Relaxed structures: Ca2AlTaO6

In Ca2AlTaO6, one O atom in 24 (site 1 of 3) was replaced by N, F or S. All runs used one cell of 40 atoms, in which the atoms and the lattice relaxed.

Ca2AlTaO6 (P21/c), relaxed in PBEsol:
{"group": "P2_1/c", "cell": {"a": 5.344, "b": 5.421, "c": 9.274, "beta": 125.04}, "sites": [["Al", "2a", 0, 0, 0], ["Ca", "4e", 0.2403, 0.0389, 0.7488], ["O", "4e", 0.1672, 0.2159, 0.4609], ["O", "4e", 0.2444, 0.7078, 0.4601], ["O", "4e", 0.3207, 0.018, 0.2452], ["Ta", "2d", 0.5, 0, 0.5]]}

Ca2AlTaO6 (P21/c), relaxed in r2SCAN:
{"group": "P2_1/c", "cell": {"a": 5.361, "b": 5.423, "c": 9.298, "beta": 125.08}, "sites": [["Al", "2a", 0, 0, 0], ["Ca", "4e", 0.2415, 0.036, 0.749], ["O", "4e", 0.1705, 0.2173, 0.4627], ["O", "4e", 0.245, 0.709, 0.4621], ["O", "4e", 0.3171, 0.0163, 0.2451], ["Ta", "2d", 0.5, 0, 0.5]]}

Ca2AlTaO6 (P21/c), relaxed in r2SCAN+D3(BJ):
{"group": "P2_1/c", "cell": {"a": 5.344, "b": 5.406, "c": 9.269, "beta": 125.07}, "sites": [["Al", "2a", 0, 0, 0], ["Ca", "4e", 0.2415, 0.0362, 0.749], ["O", "4e", 0.1695, 0.217, 0.4625], ["O", "4e", 0.245, 0.7083, 0.4619], ["O", "4e", 0.3175, 0.0163, 0.2449], ["Ta", "2d", 0.5, 0, 0.5]]}

N substituting for O (site 1 of 3) in Ca2AlTaO6 (P21/c), 1 in 24, spin-polarized, relaxed in HSE06:
40
Lattice="5.349 5.411 0.0044 -5.3937 5.455 0.0016 -5.3467 0.0261 7.6243" pbc="T T T"
Ta -2.699 2.732 0.006
O -1.13 1.559 0.269
O -1.564 4.323 0.287
O 3.795 4.295 0.289
O -1.117 6.975 0.289
O -3.078 2.639 1.942
Ca 0.005 2.912 1.89
O -5.015 5.367 1.866
O 0.353 5.385 1.894
Ca -2.673 5.616 1.941
Ca 2.708 5.628 1.93
Ca -0.067 8.337 1.921
O -3.044 8.015 1.956
O -1.158 1.575 3.496
O -1.57 4.256 3.537
O -1.59 9.684 3.533
O -1.165 7.017 3.585
Al -2.673 2.721 3.816
Ta -0.007 5.424 3.817
Ta -5.391 5.461 3.814
Al -2.7 8.153 3.815
O -3.793 1.197 4.103
O -4.206 3.881 4.099
O -3.822 6.628 4.101
O -4.226 9.306 4.077
Ca -5.352 2.523 5.668
O -2.253 2.785 5.678
Ca -2.733 5.234 5.699
Ca -8.112 5.275 5.709
O -5.79 5.572 5.735
Ca -5.322 7.979 5.722
O -2.335 8.27 5.692
O -0.38 5.507 5.762
O -9.251 6.64 7.325
O -3.853 6.594 7.336
N -4.23 3.96 7.396
O -4.277 9.351 7.362
Al -0.012 5.44 7.628
Al -5.404 5.492 7.626
Ta -8.042 8.159 7.62

N substituting for O (site 1 of 3) in Ca2AlTaO6 (P21/c), 1 in 24, spin-polarized, relaxed in PBEsol:
40
Lattice="5.3421 5.4195 0.0071 -5.3727 5.4498 -0.0029 -5.3277 0.018 7.5936" pbc="T T T"
Ta -2.689 2.732 0.003
O -1.119 1.553 0.284
O -1.565 4.329 0.304
O 3.814 4.295 0.318
O -1.102 6.978 0.311
O -3.088 2.625 1.936
Ca -0.011 2.933 1.87
O -4.962 5.355 1.853
O 0.399 5.357 1.872
Ca -2.643 5.646 1.927
Ca 2.72 5.649 1.923
O -3.065 8.023 1.949
Ca -0.066 8.361 1.901
O -1.145 1.582 3.475
O -1.566 4.26 3.5
O -1.146 7.023 3.531
O -1.581 9.694 3.498
Al -2.665 2.72 3.797
Ta 0.002 5.422 3.806
Ta -5.362 5.454 3.793
Al -2.681 8.154 3.801
O -3.772 1.183 4.099
O -4.195 3.864 4.102
O -3.788 6.618 4.102
O -4.206 9.294 4.088
Ca -5.319 2.499 5.663
O -2.233 2.799 5.652
Ca -8.079 5.247 5.678
Ca -2.731 5.218 5.692
O -0.399 5.521 5.74
O -5.779 5.563 5.718
Ca -5.299 7.954 5.704
O -2.279 8.275 5.663
O -9.199 6.604 7.27
O -3.835 6.601 7.282
O -4.258 9.343 7.305
N -4.212 3.953 7.36
Al 0.008 5.439 7.6
Al -5.375 5.483 7.592
Ta -8.024 8.162 7.586

N substituting for O (site 1 of 3) in Ca2AlTaO6 (P21/c), 1 in 24, spin-polarized, relaxed in r2SCAN:
40
Lattice="5.3536 5.4152 0.0051 -5.394 5.4551 0.0004 -5.3477 0.0237 7.6218" pbc="T T T"
Ta -2.699 2.732 0.006
Al 5.341 5.418 0.004
O -1.126 1.556 0.273
O -1.565 4.327 0.29
O 3.806 4.299 0.297
O -1.113 6.976 0.295
O -3.083 2.638 1.945
Ca 0.002 2.918 1.887
O -5.008 5.369 1.862
O 0.365 5.381 1.886
Ca -2.668 5.626 1.938
Ca 2.715 5.636 1.931
Ca -0.067 8.346 1.917
O -3.051 8.023 1.958
O -1.158 1.579 3.495
O -1.572 4.257 3.53
O -1.59 9.688 3.528
O -1.164 7.022 3.575
Al -2.674 2.722 3.814
Ta -0.004 5.426 3.816
Ta -5.389 5.461 3.811
Al -2.698 8.156 3.814
O -3.791 1.197 4.104
O -4.205 3.877 4.101
O -3.816 6.63 4.104
O -4.222 9.305 4.082
Ca -5.35 2.518 5.672
O -2.25 2.786 5.672
Ca -2.734 5.233 5.7
Ca -8.112 5.269 5.705
O -5.792 5.569 5.737
Ca -5.322 7.975 5.721
O -2.324 8.272 5.686
O -0.383 5.509 5.763
O -9.249 6.629 7.317
O -3.853 6.595 7.329
N -4.232 3.957 7.39
O -4.279 9.353 7.355
Al -5.402 5.49 7.622
Ta -8.047 8.163 7.616

N substituting for O (site 1 of 3) in Ca2AlTaO6 (P21/c), 1 in 24, spin-polarized, relaxed in r2SCAN+D3(BJ):
40
Lattice="5.3354 5.3971 0.005 -5.3761 5.4373 0.0003 -5.3298 0.0237 7.5977" pbc="T T T"
Ta -2.69 2.723 0.006
Al 5.323 5.4 0.005
O -1.118 1.553 0.274
O -1.561 4.317 0.291
O 3.79 4.289 0.297
O -1.105 6.955 0.296
O -3.075 2.63 1.94
Ca 0.001 2.911 1.882
O -4.989 5.351 1.854
O 0.367 5.364 1.878
Ca -2.659 5.609 1.931
Ca 2.705 5.617 1.924
Ca -0.067 8.32 1.911
O -3.045 7.997 1.953
O -1.152 1.578 3.482
O -1.57 4.244 3.516
O -1.589 9.657 3.514
O -1.159 7.003 3.562
Al -2.665 2.713 3.802
Ta -5.371 5.443 3.799
Ta -0.005 5.408 3.804
Al -2.689 8.129 3.802
O -3.774 1.191 4.093
O -4.192 3.86 4.09
O -3.799 6.606 4.093
O -4.21 9.27 4.07
Ca -5.331 2.511 5.657
O -2.239 2.777 5.652
Ca -2.725 5.213 5.681
Ca -8.086 5.25 5.687
O -0.385 5.491 5.746
O -5.777 5.55 5.721
Ca -5.304 7.948 5.702
O -2.314 8.244 5.667
O -9.216 6.602 7.292
O -3.838 6.567 7.303
O -4.27 9.319 7.33
N -4.223 3.941 7.363
Al -5.384 5.472 7.597
Ta -8.02 8.136 7.591

F substituting for O (site 1 of 3) in Ca2AlTaO6 (P21/c), 1 in 24, spin-polarized, relaxed in HSE06:
40
Lattice="5.3887 5.4245 0.0154 -5.4063 5.4415 0.0211 -5.3788 0.034 7.591" pbc="T T T"
Al -5.398 5.446 0.023
Al -0.065 5.521 0.044
Ta -2.649 8.107 0.053
O -1.111 1.568 0.273
O -1.549 4.322 0.292
O 3.928 4.328 0.336
O -1.01 7.04 0.323
O 0.405 5.274 1.847
O -3.07 2.634 1.942
Ca -0.071 2.863 1.943
O -5.007 5.402 1.914
Ca -2.693 5.65 1.903
Ca 2.762 5.607 1.916
Ca -0.032 8.424 1.921
O -3.13 8.14 1.957
O -1.57 4.255 3.515
O -1.179 7.005 3.499
O -1.18 1.579 3.552
O -1.562 9.699 3.57
Al -2.708 2.729 3.807
Ta 0 5.427 3.773
Al -2.705 8.173 3.82
Ta -5.39 5.461 3.85
O -3.845 1.199 4.055
O -4.232 3.88 4.103
O -3.827 6.642 4.103
O -4.23 9.315 4.123
Ca -5.356 2.456 5.663
O -2.355 2.831 5.666
Ca -8.152 5.271 5.702
Ca -2.671 5.266 5.703
O -0.382 5.515 5.712
Ca -5.381 8.02 5.743
O -2.304 8.242 5.68
O -5.77 5.575 5.78
F -4.42 3.906 7.282
O -3.807 6.536 7.343
O -9.307 6.586 7.286
O -4.246 9.341 7.347
Ta -2.684 8.171 7.613

F substituting for O (site 1 of 3) in Ca2AlTaO6 (P21/c), 1 in 24, spin-polarized, relaxed in PBEsol:
40
Lattice="5.3448 5.4214 -0.0068 -5.3752 5.4514 0.0106 -5.3497 0.0175 7.5991" pbc="T T T"
Al -0.058 5.506 0.026
Ta -2.603 8.1 0.028
O -1.08 1.57 0.268
O -1.53 4.334 0.296
O 3.782 4.334 0.286
O -1.056 7.027 0.339
O 0.42 5.272 1.823
O -3.059 2.64 1.949
Ca -0.084 2.89 1.948
O -5.004 5.38 1.876
Ca -2.701 5.63 1.933
Ca 2.734 5.664 1.915
O -3.132 8.087 1.925
Ca -0.014 8.43 1.946
O -1.162 1.603 3.548
O -1.596 4.269 3.515
O -1.165 7.025 3.478
O -1.61 9.703 3.526
Al -2.69 2.73 3.815
Ta -0.002 5.424 3.762
Ta -5.379 5.455 3.838
Al -2.701 8.162 3.784
O -3.782 1.186 4.076
O -4.224 3.853 4.106
O -3.786 6.618 4.078
O -4.23 9.285 4.093
Ca -5.347 2.448 5.647
O -2.308 8.236 5.648
O -2.311 2.849 5.674
Ca -8.114 5.214 5.682
Ca -2.668 5.268 5.664
O -0.381 5.521 5.72
Ca -5.321 7.975 5.68
O -5.771 5.566 5.783
F -4.337 3.895 7.247
O -3.82 6.53 7.313
O -9.193 6.602 7.299
O -4.281 9.338 7.33
Al -5.35 0.026 7.597
Ta -8.033 2.741 7.601

F substituting for O (site 1 of 3) in Ca2AlTaO6 (P21/c), 1 in 24, spin-polarized, relaxed in r2SCAN:
40
Lattice="5.3915 5.4145 0.019 -5.4095 5.432 0.0292 -5.385 0.0424 7.6018" pbc="T T T"
Al 0.004 0.007 0.002
Al -0.06 5.505 0.048
Ta -2.646 8.086 0.065
O -1.107 1.564 0.277
O -1.551 4.326 0.3
O 3.914 4.315 0.347
O -1 7.039 0.318
Ca -0.074 2.872 1.941
O 0.401 5.275 1.854
O -5.006 5.393 1.914
Ca 2.754 5.602 1.933
Ca -2.694 5.657 1.915
Ca -0.021 8.408 1.943
O -3.073 2.631 1.95
O -3.142 8.14 1.977
O -1.178 1.585 3.548
O -1.581 4.252 3.525
O -1.181 7.009 3.511
O -1.571 9.687 3.585
Al -2.708 2.724 3.816
Ta -0.006 5.421 3.789
Al -2.71 8.165 3.833
Ta -5.39 5.456 3.858
O -3.842 1.199 4.061
O -4.233 3.867 4.115
O -3.821 6.631 4.118
O -4.236 9.299 4.143
Ca -5.373 2.466 5.669
O -2.341 2.804 5.666
Ca -2.681 5.235 5.722
Ca -8.151 5.273 5.709
O -0.39 5.512 5.734
O -2.31 8.24 5.693
O -5.773 5.561 5.797
Ca -5.382 8.002 5.757
F -4.433 3.895 7.308
O -9.317 6.602 7.301
O -3.813 6.524 7.357
O -4.262 9.34 7.367
Ta -2.691 8.167 7.631

F substituting for O (site 1 of 3) in Ca2AlTaO6 (P21/c), 1 in 24, spin-polarized, relaxed in r2SCAN+D3(BJ):
40
Lattice="5.377 5.3995 0.0187 -5.3926 5.4146 0.0273 -5.3682 0.0396 7.5763" pbc="T T T"
Al 0.004 0.006 0.002
Al -0.057 5.487 0.048
Ta -2.637 8.063 0.063
O -1.099 1.558 0.276
O -1.544 4.312 0.302
O 3.903 4.307 0.344
O -0.996 7.016 0.323
O 0.409 5.255 1.844
O -3.068 2.623 1.945
Ca -0.072 2.862 1.933
O -4.989 5.377 1.904
Ca -2.685 5.638 1.906
Ca 2.749 5.588 1.925
Ca -0.02 8.384 1.936
O -3.133 8.114 1.969
O -1.175 1.583 3.537
O -1.578 4.239 3.51
O -1.177 6.989 3.495
O -1.566 9.657 3.568
Al -2.7 2.715 3.802
Ta -5.374 5.439 3.844
Ta -0.004 5.404 3.774
Al -2.699 8.139 3.819
O -3.827 1.194 4.05
O -4.219 3.852 4.103
O -3.805 6.61 4.105
O -4.22 9.265 4.129
O -2.333 2.798 5.648
Ca -5.354 2.456 5.652
Ca -2.671 5.221 5.702
Ca -8.126 5.252 5.69
O -0.388 5.492 5.717
Ca -5.364 7.976 5.736
O -2.297 8.212 5.67
O -5.761 5.543 5.778
F -4.42 3.882 7.277
O -3.8 6.5 7.329
O -9.284 6.574 7.273
O -4.25 9.31 7.339
Ta -2.681 8.14 7.604

S substituting for O (site 1 of 3) in Ca2AlTaO6 (P21/c), 1 in 24, relaxed in HSE06:
40
Lattice="5.3452 5.4224 0.0039 -5.5552 5.6292 0.0227 -5.4405 0.1216 7.6116" pbc="T T T"
Ta -2.762 2.859 0.033
Al -5.509 5.589 0.029
Al -0.236 5.733 0.05
O -1.216 1.602 0.229
O 3.878 4.263 0.314
O -1.751 4.535 0.31
O -1.182 7.198 0.401
Ca 2.689 5.647 1.85
Ca -0.019 2.808 1.947
O 0.259 5.533 1.886
O -5.203 5.604 1.902
O -3.14 2.729 1.965
Ca -2.865 5.73 2.002
O -3.203 8.181 1.97
Ca -0.131 8.551 1.986
O -1.247 1.572 3.47
O -1.742 9.838 3.542
O -1.644 4.314 3.553
O -1.335 7.077 3.608
Al -2.736 2.775 3.825
Ta -0.083 5.48 3.765
Al -2.87 8.333 3.808
Ta -5.588 5.645 3.879
O -4.432 9.558 4.029
O -3.919 1.312 4.111
O -4.356 4.08 4.082
O -4.028 6.846 4.13
Ca -5.581 2.499 5.524
O -2.282 2.832 5.678
Ca -8.364 5.483 5.715
Ca -2.774 5.468 5.676
Ca -5.472 8.247 5.723
O -2.533 8.48 5.68
O -0.42 5.573 5.759
O -6.065 5.908 5.753
S -4.504 4.054 7.245
O -4.074 6.88 7.315
O -9.376 6.8 7.394
O -4.479 9.577 7.403
Ta -8.178 8.355 7.631

S substituting for O (site 1 of 3) in Ca2AlTaO6 (P21/c), 1 in 24, relaxed in PBEsol:
40
Lattice="5.3342 5.4243 0.0078 -5.519 5.6068 0.0225 -5.4141 0.112 7.6005" pbc="T T T"
Ta -2.743 2.846 0.032
Al -5.481 5.582 0.031
Al -0.217 5.72 0.054
O -1.185 1.599 0.243
O 3.856 4.281 0.331
O -1.735 4.524 0.329
O -1.145 7.194 0.427
Ca -0.02 2.836 1.942
O 0.301 5.5 1.879
O -5.147 5.577 1.903
Ca 2.696 5.66 1.857
O -3.139 2.704 1.962
Ca -2.833 5.737 1.997
O -3.201 8.156 1.97
Ca -0.116 8.56 1.985
O -1.226 1.582 3.456
O -1.644 4.317 3.531
O -1.726 9.83 3.53
O -1.304 7.081 3.577
Al -2.728 2.773 3.823
Ta -0.07 5.47 3.762
Al -2.84 8.313 3.806
Ta -5.55 5.627 3.874
O -4.396 9.515 4.049
O -3.884 1.287 4.118
O -4.326 4.041 4.089
O -3.977 6.81 4.141
Ca -5.55 2.466 5.507
O -2.245 2.844 5.669
Ca -8.317 5.441 5.708
Ca -2.758 5.429 5.672
O -6.042 5.893 5.75
Ca -5.422 8.208 5.722
O -2.481 8.467 5.674
O -0.426 5.564 5.753
S -4.492 4.02 7.212
O -4.022 6.842 7.289
O -9.308 6.761 7.37
O -4.447 9.546 7.382
Ta -8.126 8.331 7.622

S substituting for O (site 1 of 3) in Ca2AlTaO6 (P21/c), 1 in 24, relaxed in r2SCAN+D3(BJ):
40
Lattice="5.3315 5.4089 0.0062 -5.5283 5.6027 0.0227 -5.4187 0.1167 7.5898" pbc="T T T"
Ta -2.748 2.845 0.032
Al -5.488 5.571 0.032
Al -0.229 5.712 0.05
O -1.197 1.591 0.231
O 3.863 4.264 0.319
O -1.74 4.519 0.318
O -1.16 7.177 0.408
Ca -0.016 2.802 1.946
O 0.276 5.516 1.875
O -5.168 5.588 1.898
Ca 2.685 5.632 1.853
O -3.13 2.71 1.961
Ca -2.845 5.712 1.996
O -3.194 8.143 1.968
Ca -0.124 8.526 1.984
O -1.241 1.569 3.462
O -1.64 4.298 3.53
O -1.731 9.802 3.532
O -1.327 7.06 3.589
Al -2.727 2.766 3.816
Ta -0.077 5.46 3.752
Al -2.851 8.3 3.798
Ta -5.56 5.619 3.871
O -4.399 9.512 4.024
O -3.895 1.299 4.103
O -4.325 4.048 4.075
O -3.997 6.815 4.127
Ca -5.553 2.473 5.508
O -2.261 2.833 5.658
Ca -2.757 5.443 5.663
Ca -8.329 5.453 5.698
O -0.415 5.538 5.744
O -6.045 5.885 5.743
Ca -5.442 8.213 5.711
O -2.504 8.453 5.66
S -4.487 4.031 7.221
O -4.043 6.842 7.284
O -9.332 6.762 7.367
O -4.456 9.539 7.383
Ta -8.139 8.322 7.61
